Relaxed structures: ZnAlSbTe

In ZnAlSbTe, a fraction x of the Zn atoms was replaced by Mg. Every composition used one cell of 12 atoms with 3 of these sites, and the atoms and the lattice relaxed.

ZnAlSbTe (Cm), relaxed in PBEsol (VASP):
{"group": "Cm", "cell": {"a": 7.5, "b": 4.33, "c": 7.489, "beta": 109.49}, "sites": [["Al", "2a", 0.4971, 0, 0.4913], ["Sb", "2a", 0.1226, 0, 0.3677], ["Te", "2a", 0.1229, 0.5, 0.8688], ["Zn", "2a", 0.4997, 0.5, 0.9991]]}

ZnAlSbTe (Cm), relaxed in r2SCAN (GPAW):
{"group": "Cm", "cell": {"a": 7.517, "b": 4.34, "c": 7.511, "beta": 109.48}, "sites": [["Al", "2a", 0.0031, 0.5, 0.5094], ["Sb", "2a", 0.3772, 0.5, 0.6315], ["Te", "2a", 0.3774, 0, 0.1323], ["Zn", "2a", 0.5, 0.5, 0.9999]]}

ZnAlSbTe (Cm), relaxed in SCAN+rVV10 (VASP):
{"group": "Cm", "cell": {"a": 7.499, "b": 4.323, "c": 7.482, "beta": 109.55}, "sites": [["Al", "2a", 0.0029, 0.5, 0.5088], ["Sb", "2a", 0.3773, 0.5, 0.6323], ["Te", "2a", 0.3771, 0, 0.1314], ["Zn", "2a", 0.0004, 0, 0.0007]]}

ZnAlSbTe (Cm), relaxed in HSE06 (VASP):
{"group": "Cm", "cell": {"a": 7.544, "b": 4.354, "c": 7.545, "beta": 109.55}, "sites": [["Al", "2a", 0.003, 0.5, 0.509], ["Sb", "2a", 0.3767, 0.5, 0.6299], ["Te", "2a", 0.3781, 0, 0.1341], ["Zn", "2a", 0.5, 0.5, 0]]}

ZnAlSbTe (Cm), relaxed in WC (SIESTA):
{"group": "Cm", "cell": {"a": 7.558, "b": 4.364, "c": 7.558, "beta": 109.46}, "sites": [["Al", "2a", 0.4966, 0, 0.4898], ["Sb", "2a", 0.1233, 0, 0.3698], ["Te", "2a", 0.1222, 0.5, 0.8664], ["Zn", "2a", 0.0003, 0, 0.0009]]}

MgZn2Al3Sb3Te3 (Cm), relaxed in r2SCAN (GPAW):
{"group": "Cm", "cell": {"a": 7.577, "b": 13.132, "c": 7.598, "beta": 109.41}, "sites": [["Al", "2a", 0.4939, 0, 0.4909], ["Al", "4b", 0.4976, 0.3319, 0.4909], ["Mg", "2a", 0.4987, 0.5, 0.9923], ["Sb", "2a", 0.1237, 0, 0.379], ["Sb", "4b", 0.1232, 0.3343, 0.3689], ["Te", "2a", 0.1092, 0.5, 0.8637], ["Te", "4b", 0.1283, 0.1745, 0.8642], ["Zn", "4b", 0.0016, 0.3341, 0.0033]]}

MgZn2Al3Sb3Te3 (Cm), relaxed in SCAN+rVV10 (VASP):
{"group": "Cm", "cell": {"a": 7.549, "b": 13.098, "c": 7.571, "beta": 109.43}, "sites": [["Al", "2a", 0.4925, 0, 0.4907], ["Al", "4b", 0.4967, 0.3319, 0.4915], ["Mg", "2a", 0.4983, 0.5, 0.9907], ["Sb", "2a", 0.1216, 0, 0.3774], ["Sb", "4b", 0.1219, 0.3342, 0.3685], ["Te", "2a", 0.1089, 0.5, 0.8637], ["Te", "4b", 0.13, 0.1744, 0.8649], ["Zn", "4b", 0.0042, 0.3335, 0.0041]]}

MgZn2Al3Sb3Te3 (Cm), relaxed in HSE06 (VASP):
{"group": "Cm", "cell": {"a": 7.593, "b": 13.153, "c": 7.624, "beta": 109.47}, "sites": [["Al", "2a", 0.4945, 0, 0.4913], ["Al", "4b", 0.4977, 0.3321, 0.4913], ["Mg", "2a", 0.4989, 0.5, 0.9931], ["Sb", "2a", 0.1242, 0, 0.3792], ["Sb", "4b", 0.1237, 0.3342, 0.3705], ["Te", "2a", 0.1105, 0.5, 0.8623], ["Te", "4b", 0.1267, 0.1734, 0.8627], ["Zn", "4b", 0.0014, 0.334, 0.003]]}

MgZn2Al3Sb3Te3 (Cm), relaxed in WC (SIESTA):
{"group": "Cm", "cell": {"a": 7.608, "b": 13.188, "c": 7.641, "beta": 109.38}, "sites": [["Al", "2a", 0.4934, 0, 0.4902], ["Al", "4b", 0.4971, 0.3319, 0.4902], ["Mg", "2a", 0.4998, 0.5, 0.9933], ["Sb", "2a", 0.1235, 0, 0.3793], ["Sb", "4b", 0.1233, 0.3343, 0.3702], ["Te", "2a", 0.1097, 0.5, 0.8625], ["Te", "4b", 0.1278, 0.1745, 0.8629], ["Zn", "4b", 0.002, 0.3342, 0.0044]]}

Mg2ZnAl3Sb3Te3 (Cm), relaxed in r2SCAN (GPAW):
{"group": "Cm", "cell": {"a": 7.629, "b": 13.222, "c": 7.705, "beta": 109.27}, "sites": [["Al", "2a", 0.3323, 0.5, 0.4917], ["Al", "4b", 0.3287, 0.1652, 0.4912], ["Mg", "4b", 0.3332, 0.3324, 0.9968], ["Sb", "2a", 0.457, 0, 0.3684], ["Sb", "4b", 0.4584, 0.3323, 0.3799], ["Te", "2a", 0.4654, 0.5, 0.8605], ["Te", "4b", 0.448, 0.1593, 0.8591], ["Zn", "2a", 0.3357, 0, 0.006]]}

Mg2ZnAl3Sb3Te3 (Cm), relaxed in HSE06 (VASP):
{"group": "Cm", "cell": {"a": 7.637, "b": 13.229, "c": 7.72, "beta": 109.34}, "sites": [["Al", "2a", 0.3322, 0.5, 0.4919], ["Al", "4b", 0.3291, 0.1654, 0.4917], ["Mg", "4b", 0.3333, 0.3325, 0.997], ["Sb", "2a", 0.4575, 0, 0.3703], ["Sb", "4b", 0.4586, 0.3325, 0.3799], ["Te", "2a", 0.4632, 0.5, 0.8593], ["Te", "4b", 0.4484, 0.1602, 0.8583], ["Zn", "2a", 0.3354, 0, 0.0057]]}

Mg2ZnAl3Sb3Te3 (Cm), relaxed in WC (SIESTA):
{"group": "Cm", "cell": {"a": 7.653, "b": 13.264, "c": 7.745, "beta": 109.23}, "sites": [["Al", "2a", 0.3316, 0.5, 0.491], ["Al", "4b", 0.3284, 0.1652, 0.4905], ["Mg", "4b", 0.334, 0.3324, 0.9985], ["Sb", "2a", 0.4571, 0, 0.3693], ["Sb", "4b", 0.4584, 0.3324, 0.3804], ["Te", "2a", 0.4644, 0.5, 0.8591], ["Te", "4b", 0.448, 0.1595, 0.8577], ["Zn", "2a", 0.336, 0, 0.0069]]}

MgAlSbTe (Cm), relaxed in PBEsol (VASP):
{"group": "Cm", "cell": {"a": 7.654, "b": 4.419, "c": 7.821, "beta": 109.03}, "sites": [["Al", "2a", 0.4975, 0, 0.4924], ["Mg", "2a", 0.0002, 0, 0.0008], ["Sb", "2a", 0.1266, 0, 0.3796], ["Te", "2a", 0.118, 0.5, 0.8541]]}

MgAlSbTe (started in Cm), relaxed in r2SCAN (GPAW):
{"group": "R3m", "cell": {"a": 4.429, "c": 22.211}, "sites": [["Al", "3a", 0, 0, 0.5026], ["Mg", "3a", 0, 0, 0.9997], ["Sb", "3a", 0, 0, 0.8734], ["Te", "3a", 0, 0, 0.3818]]}

MgAlSbTe (started in Cm), relaxed in SCAN+rVV10 (VASP):
{"group": "R3m", "cell": {"a": 4.417, "c": 22.151}, "sites": [["Al", "3a", 0, 0, 0.5024], ["Mg", "3a", 0, 0, 0.9998], ["Sb", "3a", 0, 0, 0.8736], ["Te", "3a", 0, 0, 0.3818]]}

MgAlSbTe (Cm), relaxed in HSE06 (VASP):
{"group": "Cm", "cell": {"a": 7.67, "b": 4.428, "c": 7.83, "beta": 109.13}, "sites": [["Al", "2a", 0.0027, 0.5, 0.5076], ["Mg", "2a", 0.4996, 0.5, 0.9996], ["Sb", "2a", 0.3736, 0.5, 0.6201], ["Te", "2a", 0.3818, 0, 0.1458]]}

MgAlSbTe (Cm), relaxed in WC (SIESTA):
{"group": "Cm", "cell": {"a": 7.692, "b": 4.44, "c": 7.866, "beta": 109.01}, "sites": [["Al", "2a", 0.0027, 0.5, 0.5085], ["Mg", "2a", 0.4995, 0.5, 0.998], ["Sb", "2a", 0.3731, 0.5, 0.6197], ["Te", "2a", 0.3824, 0, 0.1468]]}
